Relaxed structures: RbK4CuSb2

Films of RbK4CuSb2 were cut with (10-10) or (11-20) faces. Each has the bulk's composition, and bare surfaces. Indices refer to the conventional cell of the ordered crystal (R-3m). The in-plane lattice was held at the bulk's, and all atoms relaxed.

RbK4CuSb2 (R-3m), relaxed in r2SCAN+D4:
{"group": "R-3m", "cell": {"a": 5.944, "c": 28.21}, "sites": [["Cu", "3b", 0, 0, 0.5], ["K", "6c", 0, 0, 0.1366], ["K", "6c", 0, 0, 0.2828], ["Rb", "3a", 0, 0, 0], ["Sb", "6c", 0, 0, 0.4123]]}

The (10-10) surface of RbK4CuSb2 (R-3m), 8.5 Å film, relaxed in r2SCAN:
40
Lattice="5.9714 0 0 0 28.325 0 0 0 19.8319" pbc="T T F"
Rb 2.986 8.7 5.209
K 0 23.89 5.369
K 2.986 1.243 6.18
K 2.986 5.037 6.433
Sb 2.986 26.215 6.454
K 2.986 13.427 6.69
K 2.986 18.265 6.843
Cu 2.986 23.841 6.823
Sb 0 7.215 6.998
Sb 2.986 21.488 7.301
Cu 0 4.777 7.59
K 0 27.109 7.91
Sb 0 2.389 8.231
K 0 10.453 8.219
K 0 15.494 8.622
Rb 0 22.43 9.061
K 2.986 8.108 9.223
Sb 2.986 11.699 9.762
Rb 2.986 0 9.916
K 2.986 3.679 9.948
Cu 2.986 14.162 9.916
K 2.986 24.646 9.884
Sb 2.986 16.626 10.069
K 2.986 20.217 10.609
Rb 0 5.895 10.771
K 0 12.83 11.21
K 0 17.872 11.612
Sb 0 25.936 11.601
K 0 1.216 11.922
Cu 0 23.548 12.242
Sb 2.986 6.837 12.531
Sb 0 21.11 12.834
Cu 2.986 4.484 13.009
K 2.986 10.06 12.989
K 2.986 14.898 13.142
Sb 2.986 2.11 13.378
K 2.986 23.288 13.399
K 2.986 27.082 13.652
K 0 4.435 14.463
Rb 2.986 19.625 14.623

The (10-10) surface of RbK4CuSb2 (R-3m), 8.5 Å film, relaxed in PBEsol:
40
Lattice="5.9166 0 0 0 28.047 0 0 0 19.8319" pbc="T T F"
Rb 2.958 8.631 5.237
K 0 23.651 5.431
K 2.958 1.23 6.227
K 2.958 5.004 6.434
Sb 2.958 25.961 6.481
K 2.958 13.308 6.69
K 2.958 18.062 6.918
Cu 2.958 23.595 6.858
Sb 0 7.147 6.992
Sb 2.958 21.255 7.355
Cu 0 4.724 7.603
K 0 26.818 7.93
K 0 10.367 8.161
Sb 0 2.351 8.252
K 0 15.379 8.663
Rb 0 22.151 9.085
K 2.958 8.028 9.195
Sb 2.958 11.575 9.705
Rb 2.958 0 9.916
K 2.958 3.654 9.937
Cu 2.958 14.023 9.916
K 2.958 24.393 9.895
Sb 2.958 16.472 10.126
K 2.958 20.019 10.637
Rb 0 5.896 10.747
K 0 12.668 11.169
Sb 0 25.696 11.58
K 0 17.68 11.671
K 0 1.229 11.902
Cu 0 23.323 12.229
Sb 2.958 6.792 12.477
Sb 0 20.9 12.84
K 2.958 9.985 12.914
Cu 2.958 4.452 12.974
K 2.958 14.739 13.142
Sb 2.958 2.086 13.351
K 2.958 23.043 13.398
K 2.958 26.817 13.605
K 0 4.396 14.4
Rb 2.958 19.416 14.595

The (10-10) surface of RbK4CuSb2 (R-3m), 8.5 Å film, relaxed in r2SCAN+D4:
40
Lattice="5.9436 0 0 0 28.2102 0 0 0 19.8319" pbc="T T F"
Rb 2.972 8.677 5.224
K 0 23.793 5.357
K 2.972 1.246 6.188
K 2.972 5.017 6.438
Sb 2.972 26.11 6.448
K 2.972 13.36 6.688
K 2.972 18.173 6.834
Cu 2.972 23.739 6.824
Sb 0 7.189 7.012
Sb 2.972 21.387 7.297
Cu 0 4.754 7.613
K 0 26.992 7.915
K 0 10.414 8.232
Sb 0 2.37 8.252
K 0 15.423 8.613
Rb 0 22.339 9.047
K 2.972 8.071 9.227
Sb 2.972 11.645 9.765
Rb 2.972 0 9.916
Cu 2.972 14.105 9.916
K 2.972 24.541 9.879
K 2.972 3.669 9.953
Sb 2.972 16.565 10.067
K 2.972 20.139 10.605
Rb 0 5.871 10.785
K 0 12.787 11.219
K 0 17.797 11.6
Sb 0 25.84 11.58
K 0 1.218 11.917
Cu 0 23.456 12.219
Sb 2.972 6.823 12.535
Sb 0 21.021 12.82
Cu 2.972 4.472 13.008
K 2.972 10.037 12.998
K 2.972 14.85 13.144
Sb 2.972 2.1 13.384
K 2.972 23.194 13.394
K 2.972 26.964 13.644
K 0 4.418 14.475
Rb 2.972 19.534 14.608

The (11-20) surface of RbK4CuSb2 (R-3m), 11.8 Å film, relaxed in r2SCAN:
32
Lattice="10.0514 0.0021 0 -3.5495 9.7145 0 0 0 21.8748" pbc="T T F"
K 0.65 1.788 6.043
K 5.852 7.928 6.043
Rb -1.775 4.857 6.583
Cu 5.026 0.001 6.693
K 4.532 3.091 6.722
K 1.97 6.626 6.722
Sb 7.333 0.933 6.752
Sb -0.831 8.784 6.752
Sb 0.985 3.875 9.121
Sb 5.517 5.841 9.121
Rb 0 0 9.221
Cu 3.251 4.858 9.294
K 3.559 1.15 9.609
K 7.541 2.839 9.617
K -1.039 6.878 9.617
K 2.942 8.566 9.609
K 0.736 2.02 12.258
K 4.717 3.709 12.265
K 1.785 6.008 12.265
K 5.766 7.696 12.258
Cu 5.026 0.001 12.581
Rb -1.775 4.857 12.654
Sb 7.292 0.984 12.754
Sb -0.79 8.732 12.754
Sb 0.944 3.927 15.123
Sb 5.558 5.79 15.123
K 3.744 1.769 15.153
Cu 3.251 4.858 15.182
K 2.758 7.948 15.153
Rb 0 0 15.292
K 7.626 3.071 15.832
K -1.124 6.646 15.832

The (11-20) surface of RbK4CuSb2 (R-3m), 11.8 Å film, relaxed in PBEsol:
32
Lattice="9.9535 0 0 -3.517 9.6254 0 0 0 21.8748" pbc="T T F"
K 0.669 1.774 6.066
K 5.768 7.852 6.066
Rb -1.758 4.813 6.621
Cu 4.977 0 6.721
K 4.517 3.087 6.746
K 1.919 6.538 6.746
Sb 7.272 0.936 6.79
Sb -0.835 8.689 6.79
Sb 0.964 3.826 9.119
Sb 5.472 5.799 9.119
Rb 0 0 9.202
Cu 3.218 4.813 9.294
K 3.519 1.139 9.613
K 7.456 2.811 9.641
K -1.019 6.815 9.641
K 2.918 8.486 9.613
K 0.739 2.002 12.234
K 5.697 7.623 12.234
K 4.676 3.674 12.262
K 1.76 5.952 12.262
Cu 4.977 0 12.581
Rb -1.758 4.813 12.673
Sb 7.231 0.987 12.756
Sb -0.794 8.639 12.756
K 3.678 1.725 15.129
Sb 0.923 3.877 15.085
Sb 5.513 5.749 15.085
K 2.759 7.9 15.129
Cu 3.218 4.813 15.154
Rb 0 0 15.253
K 7.526 3.039 15.809
K -1.09 6.587 15.809

The (11-20) surface of RbK4CuSb2 (R-3m), 11.8 Å film, relaxed in r2SCAN+D4:
32
Lattice="10.01 0.004 0 -3.533 9.6694 0 0 0 21.8748" pbc="T T F"
K 0.651 1.784 6.048
K 5.826 7.89 6.048
Rb -1.767 4.835 6.59
Cu 5.005 0.002 6.704
K 4.508 3.085 6.73
K 1.969 6.589 6.73
Sb 7.307 0.937 6.764
Sb -0.83 8.736 6.764
Sb 0.977 3.852 9.13
Sb 5.5 5.821 9.13
Rb 0 0 9.23
Cu 3.238 4.837 9.309
K 3.55 1.15 9.611
K 7.508 2.832 9.624
K -1.031 6.842 9.624
K 2.927 8.523 9.611
K 0.735 2.007 12.251
K 4.693 3.689 12.263
K 1.784 5.985 12.263
K 5.742 7.667 12.251
Cu 5.005 0.002 12.566
Rb -1.767 4.835 12.645
Sb 7.266 0.987 12.745
Sb -0.789 8.687 12.745
K 3.736 1.754 15.145
Sb 0.937 3.902 15.111
Sb 5.54 5.772 15.111
K 2.741 7.919 15.145
Cu 3.238 4.837 15.171
Rb 0 0 15.285
K 7.592 3.055 15.827
K -1.115 6.618 15.827
